Relaxed structures: NbMoO5

Hydrostatic pressure was applied to NbMoO5. The atoms and the lattice relaxed at each pressure.

NbMoO5 (Amm2), at 2 GPa, spin-polarized, relaxed in PBE:
{"group": "Amm2", "cell": {"a": 3.811, "b": 3.838, "c": 13.02}, "sites": [["Mo", "2a", 0, 0, 0.1545], ["Nb", "2a", 0, 0, 0.8631], ["O", "2a", 0, 0, 0.0026], ["O", "2a", 0, 0, 0.3149], ["O", "2a", 0, 0, 0.6655], ["O", "2b", 0.5, 0, 0.1542], ["O", "2b", 0.5, 0, 0.845]]}

NbMoO5 (Amm2), at 4 GPa, spin-polarized, relaxed in PBE:
{"group": "Amm2", "cell": {"a": 3.801, "b": 3.833, "c": 12.938}, "sites": [["Mo", "2a", 0, 0, 0.1547], ["Nb", "2a", 0, 0, 0.8625], ["O", "2a", 0, 0, 0.0028], ["O", "2a", 0, 0, 0.3156], ["O", "2a", 0, 0, 0.666], ["O", "2b", 0.5, 0, 0.1545], ["O", "2b", 0.5, 0, 0.844]]}

NbMoO5 (Amm2), at 6 GPa, spin-polarized, relaxed in PBE:
{"group": "Amm2", "cell": {"a": 3.791, "b": 3.826, "c": 12.867}, "sites": [["Mo", "2a", 0, 0, 0.1548], ["Nb", "2a", 0, 0, 0.862], ["O", "2a", 0, 0, 0.0029], ["O", "2a", 0, 0, 0.3162], ["O", "2a", 0, 0, 0.6665], ["O", "2b", 0.5, 0, 0.1546], ["O", "2b", 0.5, 0, 0.8429]]}

NbMoO5 (Amm2), at 8 GPa, spin-polarized, relaxed in PBE:
{"group": "Amm2", "cell": {"a": 3.78, "b": 3.819, "c": 12.801}, "sites": [["Mo", "2a", 0, 0, 0.155], ["Nb", "2a", 0, 0, 0.8616], ["O", "2a", 0, 0, 0.0031], ["O", "2a", 0, 0, 0.3169], ["O", "2a", 0, 0, 0.6667], ["O", "2b", 0.5, 0, 0.1549], ["O", "2b", 0.5, 0, 0.8419]]}
